Relaxed structures: Zn4Se2STe

One point defect at a time was put into Zn4Se2STe: Te-on-Se antisite (site 1 of 2); S interstitial. The perfect cell has 32 atoms. Its lattice was held, and the atoms relaxed.

A neutral Te-on-Se antisite (site 1 of 2) in Zn4Se2STe (Pm), 32-atom cell, relaxed in PBEsol (GPAW):
32
Lattice="-8.0299 0 0 4.0149 -8.0271 -0.0028 0 0.004 11.3237" pbc="T T T"
Zn -6.024 -3.949 0
Zn -2.006 -3.949 0
Te -4.015 -8.018 1.416
Te 0 -8.019 1.415
Se -4.015 -4.043 1.408
Se 0 -3.995 1.415
Zn -4.015 -2.107 2.847
Zn 0 -5.924 2.919
Zn 0 -2.074 2.89
Zn -4.015 -5.952 2.955
S -1.991 -6.008 4.204
S 1.991 -6.008 4.204
Se -6.005 -2.009 4.231
Se -2.025 -2.009 4.231
Zn -2.007 -4.079 5.504
Zn 2.007 -4.079 5.504
Zn -1.927 -7.953 5.556
Zn 1.927 -7.953 5.556
Te -4.015 -3.975 7.075
Te 0 -4.029 7.077
Se -4.015 -0.008 7.07
Te 0 -0.001 7.084
Zn 0 -6.111 8.534
Zn -4.015 -5.99 8.634
Zn -4.015 -1.924 8.617
Zn 0 -2.027 8.701
Se -1.982 -5.992 9.946
Se 1.982 -5.992 9.946
S -6.004 -2.03 9.926
S -2.025 -2.03 9.926
Zn -6.023 -0.066 11.171
Zn -2.006 -0.066 11.171

A neutral S interstitial in Zn4Se2STe (Pm), 32-atom cell, relaxed in PBEsol (GPAW):
33
Lattice="-8.0299 0 0 4.0149 -8.0271 -0.0028 0 0.004 11.3237" pbc="T T T"
Zn -6.035 -3.87 0.031
Zn -2.014 -4.327 0.19
Te -3.878 -0.03 1.356
Te -3.877 -8.012 1.491
Se -4.094 -4.144 1.543
Se 0.014 -4.069 1.472
Zn -3.98 -2.115 2.849
Zn 0.021 -6.039 2.938
Zn -0.008 -2.108 2.893
Zn -4.052 -6.018 3.097
S -1.966 -6.014 4.215
Se -5.998 -1.993 4.222
Se -1.998 -1.979 4.25
S 1.96 -6.09 4.287
Zn -1.958 -4.062 5.453
Zn 1.984 -4.09 5.459
Zn -1.934 -7.93 5.565
Zn 1.994 -7.998 5.687
Se -3.938 -7.956 6.958
Te -4.001 -4.034 6.967
Te 0 -4.018 7.073
Se -4.041 -0.051 7.09
Zn 0.146 -1.872 8.44
Zn -3.95 -6.068 8.498
Zn 0.057 -6.13 8.531
Zn -4.298 -2.063 8.542
S -1.749 -1.116 9.446
Se -1.96 -6.12 9.887
Se 2.071 -5.756 9.851
S -6.153 -2.004 9.928
S -2.917 -2.537 10.41
Zn 2.226 -7.692 11.231
Zn -5.934 -0.103 11.18
